Relaxed structures: CaAu2Si2

Films of CaAu2Si2 with (100) faces were cut to different thicknesses. Each has the bulk's composition, and bare surfaces. The in-plane lattice was held at the bulk's, and all atoms relaxed.

The (100) surface of CaAu2Si2 (I4/mmm), 6.5 Å film, relaxed in r2SCAN:
15
Lattice="10.0471 0 0 0 4.3315 0 0 0 17.3062" pbc="T T F"
Si 1.162 2.166 6.276
Si 8.885 2.166 6.276
Au 2.289 0 6.626
Au 7.758 0 6.626
Ca 5.024 2.166 6.674
Ca 0 0 8.653
Si 3.847 0 8.653
Si 6.2 0 8.653
Au 2.545 2.166 8.653
Au 7.502 2.166 8.653
Ca 5.024 2.166 10.632
Au 2.289 0 10.68
Au 7.758 0 10.68
Si 1.162 2.166 11.03
Si 8.885 2.166 11.03

The (100) surface of CaAu2Si2 (I4/mmm), 6.5 Å film, relaxed in PBEsol:
15
Lattice="9.9852 0 0 0 4.3063 0 0 0 17.3062" pbc="T T F"
Si 1.167 2.153 6.29
Si 8.818 2.153 6.29
Au 2.296 0 6.632
Au 7.689 0 6.632
Ca 4.993 2.153 6.688
Ca 0 0 8.653
Si 3.815 0 8.653
Si 6.171 0 8.653
Au 2.493 2.153 8.653
Au 7.492 2.153 8.653
Ca 4.993 2.153 10.618
Au 2.296 0 10.674
Au 7.689 0 10.674
Si 1.167 2.153 11.016
Si 8.818 2.153 11.016

The (100) surface of CaAu2Si2 (I4/mmm), 8.6 Å film, relaxed in r2SCAN:
20
Lattice="10.0471 0 0 0 4.3315 0 0 0 19.4593" pbc="T T F"
Si 1.177 2.166 6.375
Si 8.87 2.166 6.375
Au 2.332 0 6.563
Au 7.715 0 6.563
Ca 5.024 2.166 6.649
Si 3.857 0 8.563
Si 6.19 0 8.563
Ca 0 0 8.703
Au 2.422 2.166 8.694
Au 7.625 2.166 8.694
Au 2.601 0 10.766
Au 7.446 0 10.766
Ca 5.024 2.166 10.756
Si 1.167 2.166 10.897
Si 8.88 2.166 10.897
Ca 0 0 12.811
Au 2.691 2.166 12.896
Au 7.356 2.166 12.896
Si 3.846 0 13.084
Si 6.201 0 13.084

The (100) surface of CaAu2Si2 (I4/mmm), 8.6 Å film, relaxed in PBEsol:
20
Lattice="9.9852 0 0 0 4.3063 0 0 0 19.4593" pbc="T T F"
Si 1.179 2.153 6.388
Si 8.806 2.153 6.388
Au 2.327 0 6.577
Au 7.658 0 6.577
Ca 4.993 2.153 6.674
Si 3.825 0 8.575
Si 6.16 0 8.575
Ca 0 0 8.707
Au 2.415 2.153 8.693
Au 7.57 2.153 8.693
Au 2.578 0 10.767
Au 7.407 0 10.767
Ca 4.993 2.153 10.752
Si 1.167 2.153 10.884
Si 8.818 2.153 10.884
Ca 0 0 12.786
Au 2.665 2.153 12.882
Au 7.32 2.153 12.882
Si 3.813 0 13.071
Si 6.172 0 13.071

The (100) surface of CaAu2Si2 (I4/mmm), 10.8 Å film, relaxed in r2SCAN:
25
Lattice="10.0471 0 0 0 4.3315 0 0 0 21.6124" pbc="T T F"
Si 1.174 2.166 6.335
Si 8.873 2.166 6.335
Au 2.318 0 6.56
Au 7.729 0 6.56
Ca 5.024 2.166 6.637
Si 3.853 0 8.58
Si 6.194 0 8.58
Ca 0 0 8.7
Au 2.492 2.166 8.658
Au 7.555 2.166 8.658
Au 2.575 0 10.806
Au 7.472 0 10.806
Si 1.145 2.166 10.806
Ca 5.024 2.166 10.806
Si 8.902 2.166 10.806
Ca 0 0 12.912
Si 3.853 0 13.033
Si 6.194 0 13.033
Au 2.492 2.166 12.954
Au 7.555 2.166 12.954
Ca 5.024 2.166 14.975
Au 2.318 0 15.052
Au 7.729 0 15.052
Si 1.174 2.166 15.278
Si 8.873 2.166 15.278

The (100) surface of CaAu2Si2 (I4/mmm), 10.8 Å film, relaxed in PBEsol:
25
Lattice="9.9852 0 0 0 4.3063 0 0 0 21.6124" pbc="T T F"
Si 1.177 2.153 6.356
Si 8.808 2.153 6.356
Au 2.319 0 6.58
Au 7.666 0 6.58
Ca 4.993 2.153 6.66
Si 3.822 0 8.598
Si 6.163 0 8.598
Ca 0 0 8.711
Au 2.472 2.153 8.661
Au 7.514 2.153 8.661
Au 2.553 0 10.806
Au 7.432 0 10.806
Si 1.147 2.153 10.806
Ca 4.993 2.153 10.806
Si 8.839 2.153 10.806
Ca 0 0 12.901
Si 3.822 0 13.014
Si 6.163 0 13.014
Au 2.472 2.153 12.951
Au 7.514 2.153 12.951
Au 2.319 0 15.033
Au 7.666 0 15.033
Ca 4.993 2.153 14.952
Si 1.177 2.153 15.257
Si 8.808 2.153 15.257

The (100) surface of CaAu2Si2 (I4/mmm), 12.9 Å film, relaxed in r2SCAN:
30
Lattice="10.0471 0 0 0 4.3315 0 0 0 23.7655" pbc="T T F"
Si 1.176 2.166 6.336
Si 8.871 2.166 6.336
Au 2.332 0 6.542
Au 7.715 0 6.542
Ca 5.024 2.166 6.612
Si 3.852 0 8.55
Si 6.195 0 8.55
Ca 0 0 8.678
Au 2.468 2.166 8.658
Au 7.579 2.166 8.658
Au 2.569 0 10.769
Au 7.478 0 10.769
Si 1.155 2.166 10.828
Ca 5.024 2.166 10.791
Si 8.892 2.166 10.828
Si 3.868 0 12.938
Si 6.179 0 12.938
Ca 0 0 12.975
Au 2.455 2.166 12.996
Au 7.592 2.166 12.996
Au 2.555 0 15.107
Au 7.492 0 15.107
Ca 5.024 2.166 15.088
Si 1.171 2.166 15.215
Si 8.876 2.166 15.215
Ca 0 0 17.153
Au 2.691 2.166 17.224
Au 7.356 2.166 17.224
Si 3.847 0 17.429
Si 6.2 0 17.429

The (100) surface of CaAu2Si2 (I4/mmm), 12.9 Å film, relaxed in PBEsol:
30
Lattice="9.9852 0 0 0 4.3063 0 0 0 23.7655" pbc="T T F"
Si 1.18 2.153 6.363
Si 8.805 2.153 6.363
Au 2.331 0 6.568
Au 7.654 0 6.568
Ca 4.993 2.153 6.649
Si 3.821 0 8.576
Si 6.164 0 8.576
Ca 0 0 8.694
Au 2.449 2.153 8.669
Au 7.537 2.153 8.669
Au 2.542 0 10.774
Au 7.443 0 10.774
Si 1.156 2.153 10.835
Ca 4.993 2.153 10.797
Si 8.829 2.153 10.835
Si 3.836 0 12.931
Si 6.149 0 12.931
Ca 0 0 12.969
Au 2.45 2.153 12.991
Au 7.535 2.153 12.991
Au 2.544 0 15.096
Au 7.441 0 15.096
Ca 4.993 2.153 15.071
Si 1.171 2.153 15.189
Si 8.814 2.153 15.189
Ca 0 0 17.117
Au 2.662 2.153 17.198
Au 7.324 2.153 17.198
Si 3.813 0 17.403
Si 6.172 0 17.403
